Relaxed structures: InS

In InS, a fraction x of the S atoms was replaced by Te. Every composition used one cell of 8 atoms with 4 of these sites, and the atoms and the lattice relaxed.

InS (Pnnm), relaxed in LDA (CP2K):
{"group": "Pnnm", "cell": {"a": 4.313, "b": 10.617, "c": 3.919}, "sites": [["In", "4g", 0.1176, 0.1202, 0], ["S", "4g", 0.0068, 0.6494, 0]]}

In2TeS (Pmn21), relaxed in LDA (CP2K):
{"group": "Pmn2_1", "cell": {"a": 4.166, "b": 4.664, "c": 11.037}, "sites": [["In", "2a", 0, 0.6056, 0.8855], ["In", "2a", 0, 0.8084, 0.1232], ["S", "2a", 0, 0.7187, 0.3489], ["Te", "2a", 0, 0.7771, 0.6424]]}

In4Te3S (Pm), relaxed in PBEsol (our DFT code):
{"group": "Pm", "cell": {"a": 4.65, "b": 4.309, "c": 11.437, "beta": 91.39}, "sites": [["In", "1a", 0.1518, 0, 0.1171], ["In", "1a", 0.9153, 0, 0.8893], ["In", "1b", 0.4155, 0.5, 0.613], ["In", "1b", 0.5669, 0.5, 0.3713], ["S", "1b", 0.4681, 0.5, 0.1513], ["Te", "1a", 0.9848, 0, 0.3527], ["Te", "1a", 0.9944, 0, 0.643], ["Te", "1b", 0.5032, 0.5, 0.8622]]}

InTe (Pnnm), relaxed in PBEsol (our DFT code):
{"group": "Pnnm", "cell": {"a": 4.612, "b": 11.745, "c": 4.429}, "sites": [["In", "4g", 0.092, 0.1161, 0], ["Te", "4g", 0.0053, 0.3578, 0]]}

InTe (Pnnm), relaxed in r2SCAN (VASP) (doubtful: it relaxed to a cell whose proportions differ from the given one's by over 8%):
{"group": "Pnnm", "cell": {"a": 5.166, "b": 11.652, "c": 4.448}, "sites": [["In", "4g", 0.1065, 0.1133, 0], ["Te", "4g", 0.0421, 0.6501, 0]]}

InTe (Pnnm), relaxed in LDA (CP2K):
{"group": "Pnnm", "cell": {"a": 4.585, "b": 11.713, "c": 4.395}, "sites": [["In", "4g", 0.0868, 0.1163, 0], ["Te", "4g", 0.0017, 0.358, 0]]}
